Relaxed structures: Co5NiS8

One point defect at a time was put into Co5NiS8: Ni-on-S antisite (next to 3 Co and 1 Ni); Co vacancy (6-fold site). The perfect cell has 28 atoms. Its lattice was held, and the atoms relaxed.

Co5NiS8 (I-4m2), relaxed in r2SCAN (our DFT code):
{"group": "I-4m2", "cell": {"a": 6.561, "c": 9.279}, "sites": [["Co", "2d", 0, 0.5, 0.75], ["Co", "8i", 0, 0.2514, 0.3743], ["Ni", "2a", 0, 0, 0], ["S", "8i", 0, 0.2358, 0.6172], ["S", "8i", 0, 0.268, 0.1341]]}

Co5NiS8 (I-4m2), relaxed in PBEsol (our DFT code):
{"group": "I-4m2", "cell": {"a": 6.484, "c": 9.169}, "sites": [["Co", "2d", 0, 0.5, 0.75], ["Co", "8i", 0, 0.2488, 0.3756], ["Ni", "2a", 0, 0, 0], ["S", "8i", 0, 0.2371, 0.618], ["S", "8i", 0, 0.2681, 0.1343]]}

Co5NiS8 (I-4m2), relaxed in GAM (VASP):
{"group": "I-4m2", "cell": {"a": 6.638, "c": 9.387}, "sites": [["Co", "2d", 0, 0.5, 0.75], ["Co", "8i", 0, 0.2523, 0.374], ["Ni", "2a", 0, 0, 0], ["S", "8i", 0, 0.2346, 0.617], ["S", "8i", 0, 0.2708, 0.1355]]}

Co5NiS8 (I-4m2), relaxed in r2SCAN+rVV10 (our DFT code):
{"group": "I-4m2", "cell": {"a": 6.539, "c": 9.248}, "sites": [["Co", "2d", 0, 0.5, 0.75], ["Co", "8i", 0, 0.2511, 0.3744], ["Ni", "2a", 0, 0, 0], ["S", "8i", 0, 0.2361, 0.6174], ["S", "8i", 0, 0.2676, 0.1339]]}

A neutral Ni-on-S antisite (next to 3 Co and 1 Ni) in Co5NiS8 (I-4m2), 28-atom cell, relaxed in r2SCAN (our DFT code):
28
Lattice="0 4.6397 -4.6397 0 4.6397 4.6397 9.2793 0 0" pbc="T T T"
Ni 0.012 4.635 -4.635
S 3.555 3.564 -3.564
Co 5.815 3.487 -3.487
S 8.049 3.399 -3.399
S 1.264 5.875 -3.37
Co 2.311 2.348 -2.348
S 5.889 3.398 -1.27
Co 5.818 1.168 -1.168
S 8.053 1.24 -1.24
Co 8.116 3.475 -1.169
Co 1.101 5.824 -1.185
Ni 3.417 5.865 -1.225
S 1.264 8.009 -1.235
S 3.545 1.127 -1.127
S 1.099 3.57 -1.092
S 8.159 5.742 -1.102
Ni 4.778 4.482 0.158
S 5.7 1.095 1.091
Co 3.449 1.173 1.101
S 8.185 3.546 1.093
S 1.099 5.732 1.069
Co 1.147 3.469 1.17
Co 8.116 5.808 1.165
S 5.889 5.91 1.242
S 3.364 3.357 1.282
Co 6.93 2.328 2.312
Co 3.449 3.539 3.467
S 5.7 3.549 3.545

A neutral Ni-on-S antisite (next to 3 Co and 1 Ni) in Co5NiS8 (I-4m2), 28-atom cell, relaxed in PBEsol (our DFT code):
28
Lattice="0 4.5846 -4.5846 0 4.5846 4.5846 9.1692 0 0" pbc="T T T"
S 3.525 3.512 -3.512
S 5.637 5.649 -3.487
Co 5.763 3.432 -3.432
S 7.971 3.35 -3.35
S 1.249 5.8 -3.333
Co 2.271 2.33 -2.33
S 7.946 1.232 -1.232
S 5.827 3.348 -1.236
Co 1.061 5.747 -1.163
Ni 3.381 5.813 -1.229
S 1.249 7.918 -1.215
S 3.481 1.141 -1.141
Co 5.712 1.133 -1.133
S 1.105 3.528 -1.075
Co 8.038 3.463 -1.137
S 8.048 5.69 -1.106
S 5.637 8.072 -1.064
Ni 0.005 0 0
Ni 4.703 4.443 0.142
Co 3.417 1.141 1.035
S 8.088 3.489 1.095
S 1.105 5.66 1.057
Co 8.038 5.722 1.121
Co 1.122 3.428 1.157
S 5.827 5.82 1.236
S 3.326 3.314 1.27
Co 6.835 2.305 2.28
Co 3.417 3.55 3.444

A neutral Ni-on-S antisite (next to 3 Co and 1 Ni) in Co5NiS8 (I-4m2), 28-atom cell, relaxed in GAM (VASP):
28
Lattice="0 4.6935 -4.6935 0 4.6935 4.6935 9.3869 0 0" pbc="T T T"
Ni 0.001 4.691 -4.691
S 3.608 3.602 -3.602
S 5.765 5.775 -3.578
Co 5.889 3.511 -3.511
S 8.131 3.419 -3.419
S 1.303 5.957 -3.396
Co 2.32 2.39 -2.39
S 8.128 1.267 -1.267
S 5.972 3.41 -1.277
Ni 3.465 5.969 -1.276
S 1.303 8.089 -1.264
S 3.57 1.18 -1.18
Co 5.867 1.171 -1.171
Co 8.207 3.524 -1.179
Co 1.057 5.904 -1.21
S 1.117 3.626 -1.093
S 8.239 5.808 -1.115
S 5.765 8.272 -1.082
Ni 4.871 4.49 0.204
Co 3.488 1.17 1.011
S 8.297 3.584 1.109
S 1.117 5.787 1.067
Co 1.169 3.506 1.188
Co 8.207 5.872 1.169
S 3.404 3.355 1.339
S 5.972 5.971 1.283
Co 7.003 2.354 2.34
Co 3.488 3.682 3.524

A neutral Ni-on-S antisite (next to 3 Co and 1 Ni) in Co5NiS8 (I-4m2), 28-atom cell, relaxed in r2SCAN+rVV10 (our DFT code):
28
Lattice="0 4.6241 -4.6241 0 4.6241 4.6241 9.2481 0 0" pbc="T T T"
Ni 0.012 4.62 -4.62
S 3.543 3.55 -3.55
Co 5.796 3.475 -3.475
S 8.025 3.389 -3.389
S 1.258 5.852 -3.36
Co 2.302 2.34 -2.34
S 5.867 3.389 -1.264
Co 5.796 1.163 -1.163
S 8.027 1.235 -1.235
Co 8.09 3.465 -1.163
Co 1.098 5.803 -1.179
Ni 3.409 5.845 -1.221
S 1.258 7.984 -1.228
S 3.531 1.125 -1.125
S 1.097 3.557 -1.089
S 8.13 5.724 -1.1
Ni 4.756 4.471 0.154
S 5.683 1.092 1.088
Co 3.439 1.166 1.095
S 8.155 3.532 1.092
S 1.097 5.713 1.067
Co 1.141 3.457 1.167
Co 8.09 5.787 1.159
S 5.867 5.888 1.235
S 3.353 3.347 1.277
Co 6.906 2.32 2.304
Co 3.439 3.529 3.458
S 5.683 3.536 3.532

A neutral Co vacancy (6-fold site) in Co5NiS8 (I-4m2), 28-atom cell, relaxed in r2SCAN (our DFT code):
27
Lattice="0 4.6397 -4.6397 0 4.6397 4.6397 9.2793 0 0" pbc="T T T"
Ni 9.261 4.635 -4.635
S 3.426 3.561 -3.561
Co 3.497 5.775 -3.471
S 8.126 3.389 -3.389
S 1.241 5.887 -3.387
Co 2.347 2.327 -2.327
S 8.036 1.261 -1.261
Co 5.803 1.158 -1.158
S 5.893 3.391 -1.211
Co 8.095 3.48 -1.196
Co 1.169 5.802 -1.163
S 3.391 5.876 -1.236
S 1.241 8.027 -1.248
S 3.544 1.071 -1.071
S 1.098 3.544 -1.08
S 8.214 5.734 -1.094
Co 3.497 8.11 -1.135
Ni 4.678 4.627 0.013
S 5.72 1.166 1.087
S 8.192 3.556 1.083
S 1.098 5.72 1.096
Co 1.164 3.467 1.173
Co 8.095 5.836 1.16
S 5.893 5.85 1.249
S 3.39 3.379 1.261
Co 6.924 2.324 2.316
S 5.72 3.553 3.473

A neutral Co vacancy (6-fold site) in Co5NiS8 (I-4m2), 28-atom cell, relaxed in PBEsol (our DFT code):
27
Lattice="0 4.5846 -4.5846 0 4.5846 4.5846 9.1692 0 0" pbc="T T T"
S 3.424 3.5 -3.5
S 7.976 3.372 -3.372
Co 3.47 5.688 -3.428
S 1.236 5.814 -3.352
Co 2.306 2.287 -2.287
S 7.935 1.247 -1.247
S 5.81 3.354 -1.219
Co 7.996 3.445 -1.188
S 3.354 5.803 -1.218
S 1.236 7.937 -1.229
S 3.503 1.06 -1.06
Co 5.728 1.138 -1.138
S 1.08 3.502 -1.074
Co 1.152 5.73 -1.145
S 8.111 5.665 -1.08
Co 3.47 8.013 -1.104
Ni 9.165 0.009 -0.009
Ni 4.605 4.569 0.015
S 5.665 1.131 1.077
S 8.089 3.52 1.064
S 1.08 5.659 1.083
Co 7.996 5.773 1.139
Co 1.147 3.432 1.152
S 5.81 5.804 1.231
S 3.355 3.331 1.253
Co 6.859 2.298 2.287
S 5.665 3.507 3.454

A neutral Co vacancy (6-fold site) in Co5NiS8 (I-4m2), 28-atom cell, relaxed in GAM (VASP):
27
Lattice="0 4.6935 -4.6935 0 4.6935 4.6935 9.3869 0 0" pbc="T T T"
Ni 9.373 4.691 -4.691
S 3.456 3.604 -3.604
Co 3.537 5.84 -3.508
S 8.228 3.418 -3.418
S 1.266 5.971 -3.413
Co 2.366 2.352 -2.352
S 8.11 1.287 -1.287
S 3.422 5.957 -1.264
S 1.266 8.107 -1.277
Co 5.873 1.173 -1.173
S 5.976 3.417 -1.218
Co 8.182 3.518 -1.22
Co 1.182 5.874 -1.181
S 3.595 1.081 -1.081
S 1.112 3.596 -1.086
S 8.302 5.791 -1.098
Co 3.537 8.201 -1.146
Ni 4.738 4.677 0.017
S 5.782 1.186 1.097
S 8.294 3.606 1.087
S 1.112 5.779 1.097
Co 1.183 3.504 1.19
Co 8.182 5.913 1.176
S 3.415 3.401 1.292
S 5.976 5.911 1.276
Co 7.003 2.359 2.334
S 5.782 3.596 3.507

A neutral Co vacancy (6-fold site) in Co5NiS8 (I-4m2), 28-atom cell, relaxed in r2SCAN+rVV10 (our DFT code):
27
Lattice="0 4.6241 -4.6241 0 4.6241 4.6241 9.2481 0 0" pbc="T T T"
Ni 9.23 4.623 -4.623
S 3.427 3.543 -3.543
Co 3.488 5.752 -3.458
S 8.087 3.384 -3.384
S 1.236 5.865 -3.379
Co 2.338 2.317 -2.317
S 8.009 1.257 -1.257
Co 5.782 1.154 -1.154
S 5.868 3.383 -1.214
Co 8.067 3.47 -1.194
Co 1.165 5.783 -1.159
S 3.381 5.853 -1.229
S 1.236 8.003 -1.241
S 3.53 1.068 -1.068
S 1.094 3.531 -1.079
S 8.185 5.716 -1.092
Co 3.488 8.082 -1.128
Ni 4.659 4.612 0.012
S 5.706 1.154 1.085
S 8.162 3.544 1.08
S 1.094 5.703 1.093
Co 1.16 3.456 1.168
S 5.868 5.838 1.241
Co 8.067 5.818 1.154
S 3.382 3.368 1.256
Co 6.904 2.315 2.309
S 5.706 3.539 3.47
